Relaxed structures: AgIn

The In and Ag atoms of AgIn were arranged in different patterns on the sites that they share. All patterns used one cell of 8 atoms, and the atoms and the lattice relaxed.

AgIn (P2/m), relaxed in r2SCAN:
{"group": "P2/m", "cell": {"a": 3.217, "b": 3.002, "c": 4.351, "beta": 98.91}, "sites": [["Ag", "1h", 0.5, 0.5, 0.5], ["In", "1a", 0, 0, 0]]}

AgIn (P2/m), relaxed in PBEsol:
{"group": "P2/m", "cell": {"a": 3.13, "b": 3.033, "c": 4.195, "beta": 94.9}, "sites": [["Ag", "1h", 0.5, 0.5, 0.5], ["In", "1a", 0, 0, 0]]}

AgIn (Imma), relaxed in r2SCAN:
{"group": "Imma", "cell": {"a": 7.083, "b": 8.345, "c": 5.679}, "sites": [["Ag", "4a", 0, 0, 0], ["Ag", "4c", 0.25, 0.25, 0.25], ["In", "4b", 0, 0, 0.5], ["In", "4d", 0.25, 0.25, 0.75]]}

AgIn (Imma), relaxed in PBEsol:
{"group": "Imma", "cell": {"a": 6.895, "b": 8.296, "c": 5.645}, "sites": [["Ag", "4a", 0, 0, 0], ["Ag", "4c", 0.25, 0.25, 0.25], ["In", "4b", 0, 0, 0.5], ["In", "4d", 0.25, 0.25, 0.75]]}

AgIn (C2/m), relaxed in r2SCAN:
{"group": "C2/m", "cell": {"a": 5.233, "b": 3.463, "c": 4.992, "beta": 112.32}, "sites": [["Ag", "2d", 0, 0.5, 0.5], ["In", "2a", 0, 0, 0]]}
